Relaxed structures: TaNbAsP

Biaxial strain was applied to TaNbAsP in the (010) plane. Positive strain is tensile. Indices refer to the conventional cell of the ordered crystal (Cm). The atoms and the rest of the lattice relaxed, so that the only stress is the imposed one.

TaNbAsP (Cm), relaxed in PBE (VASP):
{"group": "Cm", "cell": {"a": 12.079, "b": 3.425, "c": 6.764, "beta": 106.27}, "sites": [["As", "2a", 0.0827, 0, 0.0412], ["As", "2a", 0.0831, 0, 0.5419], ["Nb", "2a", 0.2544, 0.5, 0.1277], ["Nb", "2a", 0.4956, 0, 0.7481], ["P", "2a", 0.3323, 0, 0.9159], ["P", "2a", 0.3326, 0, 0.4165], ["Ta", "2a", 0.2551, 0.5, 0.627], ["Ta", "2a", 0.4947, 0, 0.247]]}

TaNbAsP (Cm), -0.75% biaxial strain in the (010) plane, relaxed in PBE (VASP):
{"group": "Cm", "cell": {"a": 11.989, "b": 3.449, "c": 6.714, "beta": 106.27}, "sites": [["As", "2a", 0.0827, 0, 0.0411], ["As", "2a", 0.0831, 0, 0.542], ["Nb", "2a", 0.2543, 0.5, 0.1276], ["Nb", "2a", 0.4961, 0, 0.7484], ["P", "2a", 0.3318, 0, 0.9157], ["P", "2a", 0.3321, 0, 0.4162], ["Ta", "2a", 0.255, 0.5, 0.627], ["Ta", "2a", 0.4954, 0, 0.2474]]}

TaNbAsP (Cm), -1.5% biaxial strain in the (010) plane, relaxed in PBE (VASP):
{"group": "Cm", "cell": {"a": 11.898, "b": 3.474, "c": 6.663, "beta": 106.27}, "sites": [["As", "2a", 0.0827, 0, 0.041], ["As", "2a", 0.0832, 0, 0.542], ["Nb", "2a", 0.2542, 0.5, 0.1275], ["Nb", "2a", 0.4966, 0, 0.7486], ["P", "2a", 0.3314, 0, 0.9155], ["P", "2a", 0.3317, 0, 0.4159], ["Ta", "2a", 0.2549, 0.5, 0.6269], ["Ta", "2a", 0.496, 0, 0.2477]]}

TaNbAsP (Cm), -2.25% biaxial strain in the (010) plane, relaxed in PBE (VASP):
{"group": "Cm", "cell": {"a": 11.808, "b": 3.499, "c": 6.612, "beta": 106.27}, "sites": [["As", "2a", 0.0827, 0, 0.0409], ["As", "2a", 0.0832, 0, 0.5421], ["Nb", "2a", 0.2541, 0.5, 0.1275], ["Nb", "2a", 0.4971, 0, 0.7488], ["P", "2a", 0.3309, 0, 0.9153], ["P", "2a", 0.3311, 0, 0.4156], ["Ta", "2a", 0.2548, 0.5, 0.6269], ["Ta", "2a", 0.4966, 0, 0.2481]]}

TaNbAsP (Cm), -2.25% biaxial strain in the (010) plane, other dimensions held, relaxed in PBE (VASP):
{"group": "Cm", "cell": {"a": 11.808, "b": 3.425, "c": 6.612, "beta": 106.27}, "sites": [["As", "2a", 0.0828, 0, 0.0409], ["As", "2a", 0.0831, 0, 0.5422], ["Nb", "2a", 0.2543, 0.5, 0.1275], ["Nb", "2a", 0.4964, 0, 0.7485], ["P", "2a", 0.3314, 0, 0.9156], ["P", "2a", 0.3316, 0, 0.4158], ["Ta", "2a", 0.2549, 0.5, 0.627], ["Ta", "2a", 0.4959, 0, 0.2477]]}
